NaLiAgAs (F-43m)

This crystal was modelled from NaLiAgSb (F-43m) by replacing Sb by As.

Method
VASP relaxed the cell in PBEsol, with PBE PAW potentials (Li_sv, Na_pv, As, Ag), a 520 eV cutoff, Gaussian smearing of 0.1 eV. That geometry also served for TASK (VASP). A copy was also relaxed with the machine-learned potential PET-MAD-S 1.6 and r2SCAN (VASP).

Computing times, on virtual CPUs of a shared Intel Xeon server
Method | k-points | One run
PBEsol (VASP) | 10×10×10 | 27 s on 1 CPU
r2SCAN (VASP) | 10×10×10 | 75 s on 1 CPU
TASK (VASP) | 10×10×10 | 67 s on 1 CPU
HSE06 (VASP) | 10×10×10 | 7 min on 12 CPUs
PET-MAD-S 1.6 | n/a | under 1 s on 1 CPU
One run is the wall time to compute the 4-atom cell from scratch, at fixed geometry with those k-points, plus any analysis of its bands, orbitals and charges, which differs between methods. HSE06 (VASP) takes its exact exchange from every second k-point along each axis.

TASK is a meta-GGA for band gaps, whose exchange depends strongly on the kinetic energy density, with LDA correlation.

Properties
Band gap (eV): PBEsol gives 0.00, r2SCAN gives 0.00, TASK gives 0.67
Formation energy (eV/atom): PBEsol gives −0.343, PET-MAD-S 1.6 gives −0.416, r2SCAN gives −0.441
Volume per atom (Å³): PBEsol gives 17.17, PET-MAD-S 1.6 gives 17.66, r2SCAN gives 17.42
Bulk modulus (GPa): PBEsol gives 52, PET-MAD-S 1.6 gives 46
Harmonic-mean electron mass (m_e): TASK gives 0.068
Harmonic-mean hole mass (m_e): TASK gives 0.14
Shear modulus (GPa): PBEsol gives 22, PET-MAD-S 1.6 gives 17
Debye temperature from elasticity (K): PBEsol gives 267, PET-MAD-S 1.6 gives 235
Highest TO phonon at Γ (cm⁻¹): PBEsol gives 272, PET-MAD-S 1.6 gives 260

It has no band gap in PBEsol. The hybrid B1WC in the program VASP has no result, as it failed a test of convergence.

Stability
At 0 K, PBEsol finds no imaginary vibration at the zone centre.

Structure
The crystal is cubic (F-43m). Its primitive cell in fractional coordinates:
a, b, c = 4.597, 4.597, 4.597 Å; α, β, γ = 60°, 60°, 60°
Li 0.75 0.75 0.75
Na 0 0 0
Ag 0.25 0.25 0.25
As 0.5 0.5 0.5